Orthorhombic Y2Mn2AlSb from first principles

The starting structure is that of MnCoGe (Pnma), with Ge replaced by equal parts of Al and Sb and Co replaced by Y in one ordered arrangement.

We optimised the atoms and lattice with plane-wave PBEsol, keeping the symmetry. We then ran r2SCAN on the result. For comparison we relaxed it with the machine-learned potential MACE-MPA-0.

Computing times, on virtual CPUs of a shared Intel Xeon (Granite Rapids) server
Method | k-points | One run
PBEsol | 6×10×10 | 99 s on 6 CPUs
r2SCAN | 6×10×10 | 3.6 min on 2 CPUs
MACE-MPA-0 | n/a | under 1 s on 1 CPU
One run is the wall time to compute the 6-atom cell from scratch, at fixed geometry with those k-points, plus any analysis of its bands, orbitals and charges, which differs between methods.

The density of states is a broadened average over interpolated bands, and can be 20% or more from the value at the Fermi level itself. The formation energy's elemental references include antiferromagnetic fcc Mn. Bulk Y2Mn2AlSb was computed with parallel spins. At its relaxed geometry under PBEsol, the lower of two antiparallel starts ends within 15 meV per magnetic atom, so the true order is left open.

The crystal is orthorhombic (Amm2). Its primitive cell in JSON:
{"lattice_angstrom": [[0.0, -5.7214, 0.0], [1.9638, 0.0, 5.4307], [-1.9638, 0.0, 5.4307]], "species": ["Al", "Mn", "Mn", "Y", "Y", "Sb"], "fractional": [[0.5, 0.3377, 0.3377], [0.7362, 0.7558, 0.7558], [0.2638, 0.7558, 0.7558], [0.0, 0.4424, 0.4424], [0.5, 0.0497, 0.0497], [0.0, 0.1586, 0.1586]]}

Property | PBEsol | MACE-MPA-0 | r2SCAN
Formation energy (eV/atom) | −0.285 | −0.339 | n/a
Spin moment per atom (μB) | 0.91 | n/a | 1.18
Volume per atom (Å³) | 20.34 | 21.46 | n/a
Bulk modulus (GPa) | n/a | 53 | n/a
Density of states at E_F (states/eV per atom) | 1.25 | n/a | 0.51
Highest phonon at Γ (cm⁻¹) | 329 | 240 | n/a

It has no band gap in PBEsol, and the states at the Fermi level are mainly Mn d and Y d.

At 0 K, PBEsol finds no imaginary vibration at the zone centre.